Relaxed structures: ScBiO4

Biaxial strain was applied to ScBiO4 in the (010) plane. Positive strain is tensile. Indices refer to the conventional cell of the ordered crystal (Cmmm). On the tetragonal axes of the simpler crystal in which Sc and Bi aren't told apart, (010) is of the type {110}. The atoms and the rest of the lattice relaxed, so that the only stress is the imposed one.

ScBiO4 (Cmmm), relaxed in HSE06 (VASP):
{"group": "Cmmm", "cell": {"a": 6.72, "b": 6.988, "c": 3.271}, "sites": [["Bi", "2a", 0, 0, 0], ["O", "4g", 0.1957, 0.5, 0], ["O", "4j", 0, 0.1936, 0.5], ["Sc", "2c", 0, 0.5, 0.5]]}

ScBiO4 (Cmmm), relaxed in PBEsol (VASP):
{"group": "Cmmm", "cell": {"a": 6.738, "b": 6.999, "c": 3.286}, "sites": [["Bi", "2a", 0, 0, 0], ["O", "4g", 0.1923, 0.5, 0], ["O", "4j", 0, 0.1963, 0.5], ["Sc", "2c", 0, 0.5, 0.5]]}

ScBiO4 (Cmmm), relaxed in LDA (our DFT code):
{"group": "Cmmm", "cell": {"a": 6.67, "b": 6.912, "c": 3.254}, "sites": [["Bi", "2a", 0, 0, 0], ["O", "4g", 0.1923, 0.5, 0], ["O", "4j", 0, 0.1969, 0.5], ["Sc", "2c", 0, 0.5, 0.5]]}

ScBiO4 (Cmmm), relaxed in vdW-DF3-opt1 (Quantum ESPRESSO):
{"group": "Cmmm", "cell": {"a": 6.744, "b": 6.994, "c": 3.296}, "sites": [["Bi", "2a", 0, 0, 0], ["O", "4g", 0.1917, 0.5, 0], ["O", "4j", 0, 0.1971, 0.5], ["Sc", "2c", 0, 0.5, 0.5]]}

ScBiO4 (Cmmm), relaxed in SCAN (VASP):
{"group": "Cmmm", "cell": {"a": 6.738, "b": 6.989, "c": 3.291}, "sites": [["Bi", "2a", 0, 0, 0], ["O", "4g", 0.1935, 0.5, 0], ["O", "4j", 0, 0.1956, 0.5], ["Sc", "2c", 0, 0.5, 0.5]]}

ScBiO4 (Cmmm), -0.5% biaxial strain in the (010) plane, relaxed in HSE06 (VASP):
{"group": "Cmmm", "cell": {"a": 6.687, "b": 7.003, "c": 3.255}, "sites": [["Bi", "2a", 0, 0, 0], ["O", "4g", 0.1954, 0.5, 0], ["O", "4j", 0, 0.1937, 0.5], ["Sc", "2c", 0, 0.5, 0.5]]}

ScBiO4 (Cmmm), -0.5% biaxial strain in the (010) plane, relaxed in PBEsol (VASP):
{"group": "Cmmm", "cell": {"a": 6.705, "b": 7.014, "c": 3.27}, "sites": [["Bi", "2a", 0, 0, 0], ["O", "4g", 0.1922, 0.5, 0], ["O", "4j", 0, 0.1965, 0.5], ["Sc", "2c", 0, 0.5, 0.5]]}

ScBiO4 (Cmmm), -0.5% biaxial strain in the (010) plane, relaxed in r2SCAN (VASP):
{"group": "Cmmm", "cell": {"a": 6.718, "b": 7.019, "c": 3.277}, "sites": [["Bi", "2a", 0, 0, 0], ["O", "4g", 0.1939, 0.5, 0], ["O", "4j", 0, 0.1954, 0.5], ["Sc", "2c", 0, 0.5, 0.5]]}

ScBiO4 (Cmmm), -0.5% biaxial strain in the (010) plane, relaxed in LDA (our DFT code):
{"group": "Cmmm", "cell": {"a": 6.636, "b": 6.926, "c": 3.238}, "sites": [["Bi", "2a", 0, 0, 0], ["O", "4g", 0.1921, 0.5, 0], ["O", "4j", 0, 0.1971, 0.5], ["Sc", "2c", 0, 0.5, 0.5]]}

ScBiO4 (Cmmm), -0.5% biaxial strain in the (010) plane, relaxed in vdW-DF3-opt1 (Quantum ESPRESSO):
{"group": "Cmmm", "cell": {"a": 6.71, "b": 7.008, "c": 3.28}, "sites": [["Bi", "2a", 0, 0, 0], ["O", "4g", 0.1916, 0.5, 0], ["O", "4j", 0, 0.1973, 0.5], ["Sc", "2c", 0, 0.5, 0.5]]}

ScBiO4 (Cmmm), +0.5% biaxial strain in the (010) plane, relaxed in HSE06 (VASP):
{"group": "Cmmm", "cell": {"a": 6.754, "b": 6.973, "c": 3.287}, "sites": [["Bi", "2a", 0, 0, 0], ["O", "4g", 0.1959, 0.5, 0], ["O", "4j", 0, 0.1935, 0.5], ["Sc", "2c", 0, 0.5, 0.5]]}

ScBiO4 (Cmmm), +0.5% biaxial strain in the (010) plane, relaxed in PBEsol (VASP):
{"group": "Cmmm", "cell": {"a": 6.772, "b": 6.985, "c": 3.302}, "sites": [["Bi", "2a", 0, 0, 0], ["O", "4g", 0.1924, 0.5, 0], ["O", "4j", 0, 0.1962, 0.5], ["Sc", "2c", 0, 0.5, 0.5]]}

ScBiO4 (Cmmm), +0.5% biaxial strain in the (010) plane, relaxed in r2SCAN (VASP):
{"group": "Cmmm", "cell": {"a": 6.785, "b": 6.991, "c": 3.31}, "sites": [["Bi", "2a", 0, 0, 0], ["O", "4g", 0.1942, 0.5, 0], ["O", "4j", 0, 0.195, 0.5], ["Sc", "2c", 0, 0.5, 0.5]]}

ScBiO4 (Cmmm), +0.5% biaxial strain in the (010) plane, relaxed in LDA (our DFT code):
{"group": "Cmmm", "cell": {"a": 6.703, "b": 6.898, "c": 3.271}, "sites": [["Bi", "2a", 0, 0, 0], ["O", "4g", 0.1924, 0.5, 0], ["O", "4j", 0, 0.1967, 0.5], ["Sc", "2c", 0, 0.5, 0.5]]}

ScBiO4 (Cmmm), +0.5% biaxial strain in the (010) plane, relaxed in vdW-DF3-opt1 (Quantum ESPRESSO):
{"group": "Cmmm", "cell": {"a": 6.778, "b": 6.981, "c": 3.313}, "sites": [["Bi", "2a", 0, 0, 0], ["O", "4g", 0.1918, 0.5, 0], ["O", "4j", 0, 0.197, 0.5], ["Sc", "2c", 0, 0.5, 0.5]]}

ScBiO4 (Cmmm), +1% biaxial strain in the (010) plane, relaxed in HSE06 (VASP):
{"group": "Cmmm", "cell": {"a": 6.787, "b": 6.958, "c": 3.304}, "sites": [["Bi", "2a", 0, 0, 0], ["O", "4g", 0.1961, 0.5, 0], ["O", "4j", 0, 0.1933, 0.5], ["Sc", "2c", 0, 0.5, 0.5]]}

ScBiO4 (Cmmm), +1% biaxial strain in the (010) plane, relaxed in PBEsol (VASP):
{"group": "Cmmm", "cell": {"a": 6.806, "b": 6.971, "c": 3.319}, "sites": [["Bi", "2a", 0, 0, 0], ["O", "4g", 0.1925, 0.5, 0], ["O", "4j", 0, 0.196, 0.5], ["Sc", "2c", 0, 0.5, 0.5]]}

ScBiO4 (Cmmm), +1% biaxial strain in the (010) plane, relaxed in r2SCAN (VASP):
{"group": "Cmmm", "cell": {"a": 6.819, "b": 6.978, "c": 3.326}, "sites": [["Bi", "2a", 0, 0, 0], ["O", "4g", 0.1944, 0.5, 0], ["O", "4j", 0, 0.1949, 0.5], ["Sc", "2c", 0, 0.5, 0.5]]}

ScBiO4 (Cmmm), +1% biaxial strain in the (010) plane, relaxed in LDA (our DFT code):
{"group": "Cmmm", "cell": {"a": 6.736, "b": 6.884, "c": 3.287}, "sites": [["Bi", "2a", 0, 0, 0], ["O", "4g", 0.1925, 0.5, 0], ["O", "4j", 0, 0.1965, 0.5], ["Sc", "2c", 0, 0.5, 0.5]]}

ScBiO4 (Cmmm), +1% biaxial strain in the (010) plane, relaxed in vdW-DF3-opt1 (Quantum ESPRESSO):
{"group": "Cmmm", "cell": {"a": 6.811, "b": 6.968, "c": 3.329}, "sites": [["Bi", "2a", 0, 0, 0], ["O", "4g", 0.1918, 0.5, 0], ["O", "4j", 0, 0.1968, 0.5], ["Sc", "2c", 0, 0.5, 0.5]]}

ScBiO4 (Cmmm), +1% biaxial strain in the (010) plane, relaxed in SCAN (VASP):
{"group": "Cmmm", "cell": {"a": 6.805, "b": 6.962, "c": 3.324}, "sites": [["Bi", "2a", 0, 0, 0], ["O", "4g", 0.1938, 0.5, 0], ["O", "4j", 0, 0.1953, 0.5], ["Sc", "2c", 0, 0.5, 0.5]]}

ScBiO4 (Cmmm), +1% biaxial strain in the (010) plane, other dimensions held, relaxed in HSE06 (VASP):
{"group": "Cmmm", "cell": {"a": 6.787, "b": 6.988, "c": 3.304}, "sites": [["Bi", "2a", 0, 0, 0], ["O", "4g", 0.196, 0.5, 0], ["O", "4j", 0, 0.1931, 0.5], ["Sc", "2c", 0, 0.5, 0.5]]}

ScBiO4 (Cmmm), +1% biaxial strain in the (010) plane, other dimensions held, relaxed in PBEsol (VASP):
{"group": "Cmmm", "cell": {"a": 6.806, "b": 6.999, "c": 3.319}, "sites": [["Bi", "2a", 0, 0, 0], ["O", "4g", 0.1923, 0.5, 0], ["O", "4j", 0, 0.1959, 0.5], ["Sc", "2c", 0, 0.5, 0.5]]}

ScBiO4 (Cmmm), +1% biaxial strain in the (010) plane, other dimensions held, relaxed in r2SCAN (VASP):
{"group": "Cmmm", "cell": {"a": 6.819, "b": 7.005, "c": 3.326}, "sites": [["Bi", "2a", 0, 0, 0], ["O", "4g", 0.1943, 0.5, 0], ["O", "4j", 0, 0.1947, 0.5], ["Sc", "2c", 0, 0.5, 0.5]]}

ScBiO4 (Cmmm), +1% biaxial strain in the (010) plane, other dimensions held, relaxed in LDA (our DFT code):
{"group": "Cmmm", "cell": {"a": 6.736, "b": 6.912, "c": 3.287}, "sites": [["Bi", "2a", 0, 0, 0], ["O", "4g", 0.1924, 0.5, 0], ["O", "4j", 0, 0.1963, 0.5], ["Sc", "2c", 0, 0.5, 0.5]]}

ScBiO4 (Cmmm), +1% biaxial strain in the (010) plane, other dimensions held, relaxed in vdW-DF3-opt1 (Quantum ESPRESSO):
{"group": "Cmmm", "cell": {"a": 6.811, "b": 6.994, "c": 3.329}, "sites": [["Bi", "2a", 0, 0, 0], ["O", "4g", 0.1917, 0.5, 0], ["O", "4j", 0, 0.1967, 0.5], ["Sc", "2c", 0, 0.5, 0.5]]}
